Relaxed structures: Ta2Se

A uniaxial stress strained Ta2Se along [110]. Positive strain is tensile. The atoms and the rest of the lattice relaxed, so that the only stress is the imposed one.

Ta2Se (P4/nmm), -0.8% uniaxial strain along [110], relaxed in r2SCAN+D3(BJ):
{"group": "Cmme", "cell": {"a": 4.719, "b": 4.766, "c": 9.933}, "sites": [["Se", "4g", 0, 0.25, 0.6373], ["Ta", "4g", 0, 0.25, 0.2412], ["Ta", "4g", 0, 0.25, 0.9232]]}

Ta2Se (P4/nmm), -0.8% uniaxial strain along [110], relaxed in rVV10:
{"group": "Cmme", "cell": {"a": 4.784, "b": 4.83, "c": 10.229}, "sites": [["Se", "4g", 0, 0.25, 0.6396], ["Ta", "4g", 0, 0.25, 0.2359], ["Ta", "4g", 0, 0.25, 0.9246]]}

Ta2Se (P4/nmm), -0.8% uniaxial strain along [110], relaxed in HSE06+D3(BJ):
{"group": "Cmme", "cell": {"a": 4.668, "b": 4.716, "c": 9.353}, "sites": [["Se", "4g", 0, 0.25, 0.6184], ["Ta", "4g", 0, 0.25, 0.2589], ["Ta", "4g", 0, 0.25, 0.9181]]}

Ta2Se (P4/nmm), -1.6% uniaxial strain along [110], relaxed in r2SCAN+D3(BJ):
{"group": "Cmme", "cell": {"a": 4.681, "b": 4.774, "c": 9.967}, "sites": [["Se", "4g", 0, 0.25, 0.6372], ["Ta", "4g", 0, 0.25, 0.2409], ["Ta", "4g", 0, 0.25, 0.9231]]}

Ta2Se (P4/nmm), -1.6% uniaxial strain along [110], relaxed in rVV10:
{"group": "Cmme", "cell": {"a": 4.745, "b": 4.838, "c": 10.267}, "sites": [["Se", "4g", 0, 0.25, 0.6395], ["Ta", "4g", 0, 0.25, 0.2357], ["Ta", "4g", 0, 0.25, 0.9245]]}

Ta2Se (P4/nmm), -1.6% uniaxial strain along [110], relaxed in HSE06+D3(BJ):
{"group": "Cmme", "cell": {"a": 4.631, "b": 4.724, "c": 9.379}, "sites": [["Se", "4g", 0, 0.25, 0.6184], ["Ta", "4g", 0, 0.25, 0.2586], ["Ta", "4g", 0, 0.25, 0.918]]}

Ta2Se (P4/nmm), -2.4% uniaxial strain along [110], relaxed in r2SCAN+D3(BJ):
{"group": "Cmme", "cell": {"a": 4.642, "b": 4.783, "c": 10.007}, "sites": [["Se", "4g", 0, 0.25, 0.6372], ["Ta", "4g", 0, 0.25, 0.2406], ["Ta", "4g", 0, 0.25, 0.923]]}

Ta2Se (P4/nmm), -2.4% uniaxial strain along [110], relaxed in rVV10:
{"group": "Cmme", "cell": {"a": 4.707, "b": 4.845, "c": 10.308}, "sites": [["Se", "4g", 0, 0.25, 0.6395], ["Ta", "4g", 0, 0.25, 0.2355], ["Ta", "4g", 0, 0.25, 0.9244]]}

Ta2Se (P4/nmm), -2.4% uniaxial strain along [110], relaxed in HSE06+D3(BJ):
{"group": "Cmme", "cell": {"a": 4.593, "b": 4.733, "c": 9.4}, "sites": [["Se", "4g", 0, 0.25, 0.6182], ["Ta", "4g", 0, 0.25, 0.2584], ["Ta", "4g", 0, 0.25, 0.918]]}

Ta2Se (P4/nmm), -2.4% uniaxial strain along [110], other dimensions held, relaxed in r2SCAN+D3(BJ):
{"group": "Cmme", "cell": {"a": 4.642, "b": 4.757, "c": 9.909}, "sites": [["Se", "4g", 0, 0.25, 0.634], ["Ta", "4g", 0, 0.25, 0.2432], ["Ta", "4g", 0, 0.25, 0.9223]]}

Ta2Se (P4/nmm), -2.4% uniaxial strain along [110], other dimensions held, relaxed in rVV10:
{"group": "Cmme", "cell": {"a": 4.707, "b": 4.822, "c": 10.193}, "sites": [["Se", "4g", 0, 0.25, 0.636], ["Ta", "4g", 0, 0.25, 0.2382], ["Ta", "4g", 0, 0.25, 0.9236]]}

Ta2Se (P4/nmm), -2.4% uniaxial strain along [110], other dimensions held, relaxed in HSE06+D3(BJ):
{"group": "Cmme", "cell": {"a": 4.593, "b": 4.706, "c": 9.336}, "sites": [["Se", "4g", 0, 0.25, 0.6158], ["Ta", "4g", 0, 0.25, 0.2606], ["Ta", "4g", 0, 0.25, 0.9174]]}
